Computed properties of MgCu4S4Te (R3m)

MgCu4S4Te was built from MgZn4S4Te (R3m; itself made from ZnS by substitution) by replacing Zn by Cu.

How was it computed?
Our DFT code relaxed the cell in r2SCAN, with our DFT code's soft PAW datasets, plane waves to 500 eV, Gaussian smearing of 0.1 eV. A copy was also relaxed with the hybrid HSE06 (our DFT code) and PBEsol (our DFT code).

Computing times, on virtual CPUs of a shared AMD EPYC server
Method | k-points | One run
r2SCAN (our DFT code) | 10×10×10 | 2.3 min on 2 CPUs
PBEsol (our DFT code) | 10×10×10 | 3.1 min on 1 CPU
MS1 (VASP) | 10×10×10 | not given
r2SCAN+SOC (our DFT code) | 10×10×10 | 3.6 min on 6 CPUs
HSE06 (our DFT code) | 10×10×10 | 2.5 min on 16 CPUs
One run is the wall time to compute the 10-atom cell from scratch, at fixed geometry with those k-points, plus any analysis of its bands, orbitals and charges, which differs between methods.

The formation energy's elemental references include the S8 molecule. HSE06 tends to make a metal's bands too wide and its moments too large, so a GGA is often nearer to measurement. The density of states is a broadened average over interpolated bands, and can be 20% or more from the value at the Fermi level itself.

What does the calculation predict?
Formation energy (eV/atom): r2SCAN gives −0.476, HSE06 gives −0.340, PBEsol gives −0.377
Volume per atom (Å³): r2SCAN gives 19.60, HSE06 gives 19.77, PBEsol gives 19.12
Bulk modulus (GPa): r2SCAN gives 76, PBEsol gives 79
Density of states at E_F (states/eV per atom): r2SCAN gives 0.65, HSE06 gives 0.48, PBEsol gives 0.62
Shear modulus (GPa): r2SCAN gives 18, PBEsol gives 16

It has no band gap in r2SCAN, and the states at the Fermi level are mainly S p and Cu d. It has none in HSE06 either.

What is known of its stability?
At 0 K, PBEsol finds no imaginary vibration at the zone centre.

Where are the atoms?
The crystal is trigonal (R3m). Its primitive cell in POSCAR format:
MgCu4S4Te
1.0
1.8754 3.2482 0
-1.8754 3.2482 0
0 -2.1655 16.0849
Mg S Cu Te
1 4 4 1
Direct
0.0055 0.0055 0.0164
0.3183 0.3183 0.9548
0.511 0.511 0.533
0.7834 0.7834 0.3502
0.056 0.056 0.1681
0.2725 0.2725 0.8175
0.8582 0.8582 0.5746
0.464 0.464 0.3919
0.7362 0.7362 0.2086
0.9116 0.9116 0.7349